Relaxed structures: ScTi2VO6

The Sc and Ti atoms of ScTi2VO6 were arranged in different patterns on the sites that they share. All patterns used one cell of 20 atoms with 6 of these sites, and the atoms and the lattice relaxed.

ScTi2VO6 (R3), R3 order with 100% unlike pairs, spin-polarized, relaxed in r2SCAN (VASP):
{"group": "R3", "cell": {"a": 5.161, "c": 14.029}, "sites": [["O", "9b", 0.0158, 0.6436, 0.558], ["O", "9b", 0.019, 0.3752, 0.0585], ["Sc", "3a", 0, 0, 0.9994], ["Ti", "3a", 0, 0, 0.2899], ["Ti", "3a", 0, 0, 0.7947], ["V", "3a", 0, 0, 0.4904]]}

ScTi2VO6 (R3), R3 order with 100% unlike pairs, spin-polarized, relaxed in PBEsol (VASP) (doubtful):
{"group": "R3", "cell": {"a": 5.091, "c": 13.979}, "sites": [["O", "9b", 0.0144, 0.6972, 0.8917], ["O", "9b", 0.0206, 0.3122, 0.3921], ["Sc", "3a", 0, 0, 0.9984], ["Ti", "3a", 0, 0, 0.2905], ["Ti", "3a", 0, 0, 0.7959], ["V", "3a", 0, 0, 0.4878]]}

ScTi2VO6 (R3), R3 order with 88% unlike pairs, spin-polarized, relaxed in PBEsol (VASP) (doubtful):
{"group": "R3", "cell": {"a": 5.087, "c": 27.967}, "sites": [["O", "9b", 0.0059, 0.6891, 0.1973], ["O", "9b", 0.0133, 0.3062, 0.4468], ["O", "9b", 0.029, 0.3508, 0.6122], ["O", "9b", 0.0395, 0.6847, 0.3625], ["Sc", "3a", 0, 0, 0.1445], ["Sc", "3a", 0, 0, 0.9982], ["Ti", "3a", 0, 0, 0.3985], ["Ti", "3a", 0, 0, 0.4969], ["Ti", "3a", 0, 0, 0.6445], ["Ti", "3a", 0, 0, 0.8972], ["V", "3a", 0, 0, 0.2444], ["V", "3a", 0, 0, 0.7434]]}

ScTi2VO6 (R3), R3 order with 62% unlike pairs, spin-polarized, relaxed in r2SCAN (VASP):
{"group": "R3", "cell": {"a": 5.159, "c": 28.037}, "sites": [["O", "9b", 0.0191, 0.6698, 0.8632], ["O", "9b", 0.0328, 0.3536, 0.1162], ["O", "9b", 0.0361, 0.3481, 0.6115], ["O", "9b", 0.041, 0.6721, 0.3613], ["Sc", "3a", 0, 0, 0.396], ["Sc", "3a", 0, 0, 0.9984], ["Ti", "3a", 0, 0, 0.1473], ["Ti", "3a", 0, 0, 0.4975], ["Ti", "3a", 0, 0, 0.6436], ["Ti", "3a", 0, 0, 0.8953], ["V", "3a", 0, 0, 0.2438], ["V", "3a", 0, 0, 0.7457]]}

ScTi2VO6 (R3), R3 order with 62% unlike pairs, spin-polarized, relaxed in PBEsol (VASP) (doubtful):
{"group": "R3", "cell": {"a": 5.087, "c": 28.014}, "sites": [["O", "9b", 0.0023, 0.6884, 0.1964], ["O", "9b", 0.0243, 0.3539, 0.1156], ["O", "9b", 0.0273, 0.3489, 0.6115], ["O", "9b", 0.0416, 0.6684, 0.3622], ["Sc", "3a", 0, 0, 0.3964], ["Sc", "3a", 0, 0, 0.9976], ["Ti", "3a", 0, 0, 0.1476], ["Ti", "3a", 0, 0, 0.4968], ["Ti", "3a", 0, 0, 0.6438], ["Ti", "3a", 0, 0, 0.8968], ["V", "3a", 0, 0, 0.2427], ["V", "3a", 0, 0, 0.7454]]}

ScTi2VO6 (R3), R3 order with 25% unlike pairs, spin-polarized, relaxed in r2SCAN (VASP):
{"group": "R3", "cell": {"a": 5.15, "c": 14.119}, "sites": [["O", "9b", 0.0109, 0.6943, 0.8967], ["O", "9b", 0.0374, 0.3569, 0.0573], ["Sc", "3a", 0, 0, 0.7899], ["Ti", "3a", 0, 0, 0.2906], ["Ti", "3a", 0, 0, 0.9919], ["V", "3a", 0, 0, 0.4897]]}

ScTi2VO6 (R3), R3 order with 25% unlike pairs, spin-polarized, relaxed in PBEsol (VASP) (doubtful):
{"group": "R3", "cell": {"a": 5.08, "c": 14.026}, "sites": [["O", "9b", 0.0007, 0.6893, 0.8955], ["O", "9b", 0.0418, 0.3534, 0.0584], ["Sc", "3a", 0, 0, 0.7904], ["Ti", "3a", 0, 0, 0.2924], ["Ti", "3a", 0, 0, 0.9913], ["V", "3a", 0, 0, 0.4881]]}
